Crystal record: In2GaTe3 (I4/mmm)

The starting structure is that of InTe (Fm-3m), with 1/3 of the In replaced by Ga in one ordered arrangement.

How was it computed?
Structure relaxed by r2SCAN in the program VASP. Relaxed separately: PBEsol (GPAW) and the machine-learned potential MACE-MPA-0.

Computing times, on virtual CPUs of a shared AMD EPYC server
Method | k-points | One run
r2SCAN (VASP) | 9×9×9 | not given
PBEsol (GPAW) | 9×9×9 | 10 min on 2 CPUs
SCAN+rVV10 (VASP) | 9×9×9 | not given
MACE-MPA-0 | n/a | under 1 s on 1 CPU
One run is the wall time to compute the 6-atom cell from scratch, at fixed geometry with those k-points, plus any analysis of its bands, orbitals and charges, which differs between methods.

The density of states is a broadened average over interpolated bands, and can be 20% or more from the value at the Fermi level itself.

Where are the atoms?
data_In2GaTe3
_symmetry_space_group_name_H-M 'I4/mmm'
_symmetry_Int_Tables_number 139
_cell_length_a 4.361
_cell_length_b 4.361
_cell_length_c 18.153
_cell_angle_alpha 90
_cell_angle_beta 90
_cell_angle_gamma 90
loop_
_atom_site_label
_atom_site_fract_x
_atom_site_fract_y
_atom_site_fract_z
Ga1 0 0 0
In1 0 0 0.3346
Te1 0 0 0.5
Te2 0 0 0.1653

What does the calculation predict?
Formation energy (eV/atom): r2SCAN gives −0.319, PBEsol gives −0.255, MACE-MPA-0 gives −0.289
Volume per atom (Å³): r2SCAN gives 28.76, PBEsol gives 27.53, MACE-MPA-0 gives 29.35
Bulk modulus (GPa): PBEsol gives 51, MACE-MPA-0 gives 40
Density of states at E_F (states/eV per atom): r2SCAN gives 0.43, PBEsol gives 0.44
Shear modulus (GPa): PBEsol gives 20, MACE-MPA-0 gives 17
Debye temperature from elasticity (K): PBEsol gives 190, MACE-MPA-0 gives 178
Highest phonon at Γ (cm⁻¹): PBEsol gives 124, MACE-MPA-0 gives 97

It has no band gap in r2SCAN.

What is known of its stability?
At 0 K, PBEsol finds no imaginary vibration at the zone centre.